Relaxed structures: HfNbCN

One point defect at a time was put into strained HfNbCN: N vacancy; Hf vacancy. The perfect cell has 32 atoms. Its lattice was held, and the atoms relaxed.

HfNbCN (P4/mmm), under +1.5% of biaxial strain in the (001) plane (on the ordered crystal's own axes), relaxed in PBEsol (Quantum ESPRESSO):
{"group": "P4/mmm", "cell": {"a": 3.199, "c": 4.487}, "sites": [["C", "1b", 0, 0, 0.5], ["Hf", "1a", 0, 0, 0], ["N", "1c", 0.5, 0.5, 0], ["Nb", "1d", 0.5, 0.5, 0.5]]}

A neutral N vacancy in HfNbCN (P4/mmm), under +1.5% of biaxial strain in the (001) plane (on the ordered crystal's own axes), 32-atom cell, relaxed in PBEsol (Quantum ESPRESSO):
{"group": "I4/mmm", "cell": {"a": 9.048, "c": 8.973}, "sites": [["C", "16n", 0, 0.249, 0.2495], ["Hf", "8i", 0, 0.2577, 0], ["Hf", "8j", 0, 0.2488, 0.5], ["N", "2b", 0, 0, 0.5], ["N", "4c", 0, 0.5, 0], ["N", "8h", 0.2485, 0.2485, 0.5], ["Nb", "4d", 0, 0.5, 0.25], ["Nb", "4e", 0, 0, 0.2513], ["Nb", "8f", 0.25, 0.25, 0.25]]}

A neutral Hf vacancy in HfNbCN (P4/mmm), under +1.5% of biaxial strain in the (001) plane (on the ordered crystal's own axes), 32-atom cell, relaxed in PBEsol (Quantum ESPRESSO):
{"group": "I4/mmm", "cell": {"a": 9.048, "c": 8.973}, "sites": [["C", "4d", 0, 0.5, 0.25], ["C", "4e", 0, 0, 0.2474], ["C", "8f", 0.25, 0.25, 0.25], ["Hf", "2b", 0, 0, 0.5], ["Hf", "4c", 0, 0.5, 0], ["Hf", "8h", 0.2451, 0.2451, 0], ["N", "8i", 0, 0.2562, 0], ["N", "8j", 0, 0.2492, 0.5], ["Nb", "16n", 0, 0.2451, 0.2432]]}
